Relaxed structures from a DFT study of H on As's site in BAs (F-43m); neutral, H relaxed off the site

They can include metastable forms, forms that only their symmetry keeps from distorting, and reference structures, such as a clean host or a free molecule. Many lattices were held, and may come from another functional.

A supercell with the defect (31 As, 32 B and 1 H atoms), relaxed in r2SCAN:
64
Lattice="0 9.573 0 -9.573 0 0 0 0 9.573" pbc="T T T"
B -4.798 4.785 0.002
B -7.176 7.189 0.014
B -2.392 7.191 0.002
B -4.796 9.569 0.014
As -3.596 1.197 1.196
As -6.016 3.566 1.208
As -1.201 3.594 1.175
As -8.378 5.988 1.196
As -3.589 5.982 1.2
As -5.969 8.362 1.219
As -1.173 8.408 1.208
H -7.805 0.625 1.768
B -2.398 0.001 2.392
B -4.796 2.379 2.397
B -0.095 2.488 2.424
B -7.182 4.79 2.392
B -2.399 4.792 2.389
B -9.56 7.189 2.397
B -4.775 7.167 2.396
B -7.125 9.517 2.449
As -5.969 1.174 3.604
As -1.173 1.185 3.558
As -8.365 3.566 3.558
As -3.591 3.585 3.581
As -5.98 5.978 3.593
As -1.192 5.984 3.581
As -8.354 8.362 3.604
As -3.585 8.373 3.593
B -7.176 2.379 4.777
B -2.392 2.391 4.776
B -9.571 4.785 4.776
B -4.786 4.78 4.788
B -7.178 7.167 4.799
B -2.387 7.179 4.788
B -9.56 9.569 4.777
B -4.775 9.57 4.799
As -8.377 1.197 5.978
As -3.589 1.194 5.984
As -5.993 3.585 5.982
As -1.199 3.592 5.97
As -8.374 5.982 5.984
As -3.59 5.983 5.983
As -5.98 8.373 5.989
As -1.192 8.386 5.982
B -7.182 0.001 7.176
B -2.399 0.004 7.175
B -4.798 2.391 7.181
B -0.005 2.398 7.165
B -7.184 4.792 7.175
B -2.396 4.789 7.177
B -9.571 7.191 7.181
B -4.786 7.179 7.187
As -6.016 1.185 8.401
As -1.201 1.219 8.372
As -8.399 3.594 8.372
As -3.603 3.592 8.375
As -5.993 5.984 8.381
As -1.199 5.996 8.375
As -8.365 8.409 8.401
As -3.591 8.386 8.381
B -7.149 2.488 9.478
B -0.095 9.542 9.478
B -2.409 2.398 9.568
B -0.005 4.802 9.568

A supercell with the defect (107 As, 108 B and 1 H atoms), relaxed in r2SCAN:
216
Lattice="0 14.3596 0 -14.3596 0 0 0 0 14.3596" pbc="T T T"
B -4.789 0.002 0
B -7.184 2.391 0.002
B -9.585 4.778 0.003
B -11.968 7.182 0
B -7.184 7.179 0
B -14.357 9.578 0.002
B -9.574 9.575 0.002
B -4.785 9.578 0
B -11.96 11.975 0.016
B -7.182 11.967 0.002
B -2.384 11.979 0.003
B -9.581 14.354 0.016
As -8.38 1.193 1.2
As -3.592 1.199 1.194
As -10.804 3.561 1.209
As -5.987 3.59 1.196
As -1.203 3.596 1.174
As -13.166 5.985 1.194
As -8.383 5.978 1.199
As -3.597 5.99 1.191
As -10.77 8.377 1.198
As -5.982 8.375 1.197
As -1.197 8.38 1.196
As -13.16 10.773 1.2
As -8.368 10.761 1.201
As -3.585 10.776 1.199
As -10.752 13.145 1.223
As -5.984 13.163 1.198
As -1.168 13.197 1.209
H -12.588 0.621 1.772
B -2.395 0.004 2.389
B -9.581 2.377 2.399
B -4.789 2.393 2.391
B -0.093 2.487 2.421
B -11.97 4.789 2.389
B -7.183 4.784 2.393
B -2.404 4.797 2.385
B -9.574 7.179 2.394
B -4.788 7.182 2.392
B 0 7.182 2.391
B -11.963 9.574 2.396
B -7.174 9.567 2.394
B -2.391 9.576 2.393
B -9.555 11.949 2.397
B -14.343 11.975 2.399
B -4.785 11.968 2.394
B -7.18 14.357 2.396
B -11.907 14.301 2.452
As -10.752 1.171 3.608
As -5.984 1.195 3.59
As -1.168 1.184 3.556
As -13.151 3.561 3.556
As -8.382 3.586 3.587
As -3.586 3.587 3.582
As -10.772 5.981 3.588
As -5.983 5.981 3.588
As -1.194 5.979 3.582
As -13.162 8.377 3.59
As -8.374 8.372 3.591
As -3.588 8.376 3.588
As -10.763 10.763 3.597
As -5.979 10.767 3.591
As -1.193 10.775 3.587
As -13.137 13.145 3.608
As -8.37 13.156 3.597
As -3.588 13.164 3.588
B -4.785 0 4.785
B -11.96 2.377 4.778
B -7.182 2.391 4.785
B -2.384 2.39 4.774
B -14.356 4.778 4.774
B -9.575 4.784 4.784
B -4.784 4.784 4.783
B -11.965 7.179 4.785
B -7.178 7.176 4.787
B -2.39 7.178 4.783
B -14.357 9.575 4.785
B -9.569 9.567 4.79
B -4.782 9.572 4.787
B -11.963 11.949 4.804
B -7.173 11.963 4.79
B -2.39 11.968 4.784
B -14.343 14.354 4.778
B -9.555 14.356 4.804
As -13.16 1.193 5.98
As -8.368 1.192 5.992
As -3.585 1.194 5.977
As -10.773 3.586 5.978
As -5.984 3.588 5.98
As -1.192 3.584 5.973
As -13.161 5.978 5.977
As -8.377 5.979 5.983
As -3.589 5.981 5.979
As -10.769 8.372 5.986
As -5.982 8.374 5.983
As -1.195 8.377 5.98
As -13.159 10.761 5.992
As -8.373 10.766 5.987
As -3.587 10.77 5.983
As -10.763 13.156 5.99
As -5.979 13.162 5.986
As -1.193 13.166 5.978
B -7.174 -0.001 7.185
B -2.391 0 7.176
B -14.357 2.391 7.175
B -9.574 2.391 7.178
B -4.785 2.393 7.175
B -11.966 4.784 7.176
B -7.18 4.785 7.179
B -2.392 4.785 7.172
B -9.572 7.176 7.181
B -4.785 7.179 7.178
B 0 7.179 7.175
B -11.965 9.567 7.185
B -7.177 9.571 7.182
B -2.391 9.574 7.179
B -14.357 11.967 7.178
B -9.569 11.963 7.186
B -4.782 11.966 7.181
B -11.963 14.357 7.179
As -10.77 1.195 8.376
As -5.982 1.196 8.378
As -1.197 1.198 8.373
As -13.164 3.59 8.373
As -8.38 3.588 8.376
As -3.591 3.591 8.371
As -10.772 5.981 8.377
As -5.985 5.982 8.375
As -1.198 5.984 8.371
As -13.163 8.375 8.378
As -8.377 8.374 8.378
As -3.59 8.378 8.375
As -10.769 10.767 8.381
As -5.982 10.77 8.378
As -1.195 10.773 8.376
As -13.162 13.163 8.376
As -8.374 13.162 8.381
As -3.588 13.165 8.377
B -9.574 0 9.574
B -4.788 0.001 9.571
B 0 0.002 9.57
B -11.968 2.393 9.57
B -7.184 2.393 9.574
B -2.396 2.396 9.566
B -9.576 4.784 9.575
B -4.789 4.787 9.57
B -0.002 4.79 9.566
B -11.967 7.182 9.571
B -7.181 7.179 9.574
B -2.394 7.183 9.57
B -9.572 9.572 9.577
B -4.785 9.575 9.574
B 0 9.578 9.574
B -11.965 11.968 9.574
B -7.178 11.966 9.577
B -2.39 11.97 9.575
As -13.166 1.199 10.768
As -8.383 1.194 10.775
As -3.597 1.202 10.763
As -10.778 3.587 10.774
As -5.989 3.591 10.769
As -1.203 3.595 10.762
As -13.169 5.99 10.763
As -8.381 5.981 10.771
As -3.594 5.986 10.766
As -10.772 8.376 10.772
As -5.985 8.378 10.77
As -1.198 8.382 10.769
As -13.161 10.776 10.775
As -8.377 10.77 10.773
As -3.589 10.774 10.771
As -10.772 13.164 10.772
As -5.983 13.165 10.772
As -1.194 13.17 10.774
B -11.97 0.004 11.964
B -7.183 0 11.968
B -2.404 0.008 11.956
B -9.585 2.39 11.975
B -4.793 2.396 11.963
B -0.007 2.401 11.952
B -11.974 4.797 11.956
B -7.187 4.785 11.967
B -2.397 4.791 11.962
B -9.576 7.178 11.969
B -4.789 7.183 11.966
B -0.002 7.186 11.963
B -11.966 9.576 11.968
B -7.18 9.574 11.968
B -2.392 9.581 11.967
B -14.356 11.979 11.975
B -9.575 11.968 11.969
B -4.784 11.97 11.969
As -10.804 1.184 13.192
As -5.987 1.198 13.163
As -1.203 1.219 13.157
As -13.186 3.596 13.157
As -8.387 3.584 13.168
As -3.598 3.595 13.157
As -10.778 5.979 13.166
As -5.989 5.984 13.162
As -1.203 5.991 13.157
As -13.164 8.38 13.163
As -8.38 8.377 13.165
As -3.591 8.382 13.162
As -10.773 10.775 13.167
As -5.984 10.773 13.165
As -1.192 10.779 13.168
As -13.151 13.197 13.192
As -8.382 13.166 13.167
As -3.586 13.17 13.166
B -11.939 2.487 14.266
B -0.093 14.332 14.266
B -2.407 2.401 14.352
B -4.793 4.79 14.357
B -0.007 4.801 14.352
B -2.396 7.186 14.357

A supercell with the defect (31 As, 32 B and 1 H atoms), relaxed in HSE06 with r2SCAN's correction to the forces for the k-mesh:
64
Lattice="0 9.5368 0 -9.5368 0 0 0 0 9.5368" pbc="T T T"
B -4.781 4.766 0.002
B -7.147 7.163 0.013
B -2.38 7.167 0.002
B -4.776 9.533 0.013
As -3.583 1.192 1.192
As -5.995 3.55 1.207
As -1.2 3.582 1.167
As -8.347 5.965 1.192
As -3.576 5.958 1.195
As -5.944 8.327 1.217
As -1.169 8.377 1.206
H -7.77 0.622 1.763
B -2.388 0.002 2.382
B -4.776 2.371 2.388
B -0.085 2.47 2.398
B -7.153 4.774 2.382
B -2.387 4.773 2.378
B -4.753 7.139 2.387
B -9.522 7.163 2.387
B -7.09 9.479 2.442
As -1.169 1.178 3.544
As -8.332 3.55 3.544
As -5.944 1.167 3.594
As -3.578 3.57 3.568
As -5.957 5.954 3.581
As -1.188 5.96 3.568
As -8.322 8.328 3.593
As -3.571 8.339 3.582
B -7.147 2.371 4.758
B -2.38 2.382 4.754
B -9.534 4.766 4.754
B -4.766 4.762 4.769
B -7.148 7.14 4.781
B -2.375 7.152 4.769
B -9.522 9.534 4.758
B -4.753 9.534 4.782
As -1.196 3.577 5.947
As -8.347 1.192 5.956
As -3.576 1.189 5.963
As -5.971 3.57 5.961
As -8.343 5.958 5.963
As -3.578 5.96 5.961
As -5.957 8.34 5.967
As -1.188 8.353 5.961
B -7.153 0.002 7.147
B -2.387 0.006 7.148
B -0.005 2.391 7.134
B -7.157 4.774 7.147
B -2.386 4.772 7.149
B -4.781 2.382 7.155
B -9.534 7.167 7.155
B -4.766 7.152 7.159
As -1.2 1.217 8.339
As -8.373 3.581 8.34
As -3.592 3.578 8.343
As -1.196 5.974 8.344
As -5.995 1.178 8.371
As -5.971 5.96 8.351
As -8.332 8.377 8.371
As -3.578 8.353 8.351
B -2.4 2.391 9.53
B -7.137 2.47 9.451
B -0.005 4.787 9.53
B -0.085 9.522 9.451

A supercell with the defect (31 As, 32 B and 1 H atoms), relaxed in PBEsol with r2SCAN's correction to the forces for the k-mesh:
64
Lattice="0 9.5552 0 -9.5552 0 0 0 0 9.5552" pbc="T T T"
B -4.79 4.775 0.003
B -7.161 7.177 0.013
B -2.384 7.18 0.003
B -4.786 9.552 0.013
As -3.59 1.194 1.195
As -6.008 3.556 1.208
As -1.199 3.586 1.17
As -8.362 5.977 1.195
As -3.582 5.969 1.198
As -5.959 8.346 1.218
As -1.169 8.394 1.208
H -7.803 0.635 1.754
B -2.393 0.001 2.387
B -4.786 2.376 2.392
B -0.081 2.472 2.403
B -7.166 4.784 2.387
B -2.391 4.782 2.384
B -9.541 7.177 2.392
B -4.763 7.154 2.392
B -7.112 9.503 2.441
As -1.169 1.181 3.55
As -8.349 3.556 3.55
As -5.959 1.17 3.598
As -3.584 3.576 3.575
As -5.969 5.965 3.589
As -1.189 5.971 3.575
As -8.339 8.346 3.598
As -3.578 8.355 3.589
B -7.161 2.376 4.767
B -2.384 2.386 4.764
B -9.551 4.775 4.764
B -4.774 4.77 4.779
B -7.161 7.154 4.79
B -2.379 7.165 4.779
B -9.541 9.552 4.767
B -4.763 9.552 4.79
As -8.362 1.194 5.967
As -3.582 1.191 5.975
As -5.983 3.576 5.973
As -1.197 3.584 5.958
As -8.359 5.969 5.975
As -3.584 5.971 5.973
As -5.969 8.355 5.979
As -1.189 8.37 5.973
B -0.005 2.396 7.148
B -7.166 0.001 7.16
B -2.391 0.005 7.162
B -4.79 2.386 7.169
B -7.169 4.782 7.162
B -2.39 4.78 7.164
B -9.551 7.18 7.169
B -4.774 7.165 7.174
As -6.008 1.181 8.388
As -1.199 1.218 8.358
As -8.387 3.586 8.358
As -3.599 3.584 8.36
As -5.983 5.971 8.368
As -1.197 5.986 8.36
As -8.349 8.394 8.388
As -3.584 8.37 8.368
B -2.405 2.396 9.548
B -7.15 2.472 9.472
B -0.005 4.796 9.548
B -0.081 9.541 9.472
